Computed properties of Bi2FeAlO6 (R3)

The starting structure is that of BiFeO3 (R3c), with 1/2 of the Fe replaced by Al in one ordered arrangement.

VASP relaxed the cell in PBEsol, with PBE PAW potentials (O, Al, Fe, Bi_d), a 520 eV cutoff, Gaussian smearing of 0.1 eV. A copy was also relaxed with the machine-learned potential PET-OMat-S.

Computing times, on virtual CPUs of a shared server
Method | k-points | One run
PBEsol (VASP) | 8×8×8 | 2.9 min on 8 CPUs
PET-OMat-S | n/a | under 1 s on 1 CPU
One run is the wall time to compute the 10-atom cell from scratch, at fixed geometry with those k-points, plus any analysis of its bands, orbitals and charges, which differs between methods.

Spin-orbit coupling is left out of the properties listed below, though the crystal holds Bi. Bulk Bi2FeAlO6 was computed with parallel spins. At its relaxed geometry under PBEsol, one antiparallel start ends about 35 meV per magnetic atom lower, so the moment, gap and stability given are not the ground state's.

Band gap (eV): PBEsol gives 0.77
Formation energy (eV/atom): PBEsol gives −1.719
Spin moment per atom (μB): PBEsol gives 0.50
Volume per atom (Å³): PBEsol gives 11.73, PET-OMat-S gives 12.14
Bulk modulus (GPa): PET-OMat-S gives 116

In PBEsol the valence edge is mainly O p and Fe d; the conduction edge is mainly Fe d.

At 0 K, PET-OMat-S finds no imaginary vibration in a supercell of 80 atoms.

data_Bi2FeAlO6
_symmetry_space_group_name_H-M 'R3'
_symmetry_Int_Tables_number 146
_cell_length_a 5.474
_cell_length_b 5.474
_cell_length_c 13.556
_cell_angle_alpha 90
_cell_angle_beta 90
_cell_angle_gamma 120
loop_
_atom_site_label
_atom_site_fract_x
_atom_site_fract_y
_atom_site_fract_z
O1 0.3104 0.2173 0.1234
O2 0.1043 0.338 0.2853
Al1 0 0 0.217
Fe1 0 0 0.7235
Bi1 0 0 0.4959
Bi2 0 0 0.9915

Al has 6 O at 1.88 to 1.97 Å; Fe has 6 O at 1.94 to 2.14 Å; Bi has 6 O at 2.31 to 2.46 Å.